Relaxed structures: TiInN2

A uniaxial stress strained TiInN2 along [010]. Positive strain is tensile. Indices refer to the conventional cell of the ordered crystal (C2/m). On the cubic axes of the simpler crystal in which Ti and In aren't told apart, [010] is of the type <110>. The atoms and the rest of the lattice relaxed, so that the only stress is the imposed one.

TiInN2 (C2/m), -0.5% uniaxial strain along [010], relaxed in PBE (VASP):
{"group": "C2/m", "cell": {"a": 10.426, "b": 3.12, "c": 5.727, "beta": 98.88}, "sites": [["In", "4i", 0.1257, 0, 0.3803], ["N", "2a", 0, 0, 0], ["N", "2d", 0, 0.5, 0.5], ["N", "4i", 0.2453, 0, 0.7735], ["Ti", "4i", 0.1247, 0.5, 0.9054]]}

TiInN2 (C2/m), +0.5% uniaxial strain along [010], relaxed in PBE (VASP):
{"group": "C2/m", "cell": {"a": 10.405, "b": 3.151, "c": 5.707, "beta": 99.03}, "sites": [["In", "4i", 0.1257, 0, 0.3804], ["N", "2a", 0, 0, 0], ["N", "2d", 0, 0.5, 0.5], ["N", "4i", 0.2455, 0, 0.7737], ["Ti", "4i", 0.1242, 0.5, 0.9048]]}

TiInN2 (C2/m), +1% uniaxial strain along [010], relaxed in PBE (VASP):
{"group": "C2/m", "cell": {"a": 10.395, "b": 3.167, "c": 5.697, "beta": 99.11}, "sites": [["In", "4i", 0.1258, 0, 0.3805], ["N", "2a", 0, 0, 0], ["N", "2d", 0, 0.5, 0.5], ["N", "4i", 0.2456, 0, 0.7738], ["Ti", "4i", 0.1239, 0.5, 0.9046]]}

TiInN2 (C2/m), +1% uniaxial strain along [010], other dimensions held, relaxed in PBE (VASP):
{"group": "C2/m", "cell": {"a": 10.414, "b": 3.167, "c": 5.718, "beta": 98.95}, "sites": [["In", "4i", 0.1257, 0, 0.3805], ["N", "2a", 0, 0, 0], ["N", "2d", 0, 0.5, 0.5], ["N", "4i", 0.2457, 0, 0.7743], ["Ti", "4i", 0.1241, 0.5, 0.9054]]}
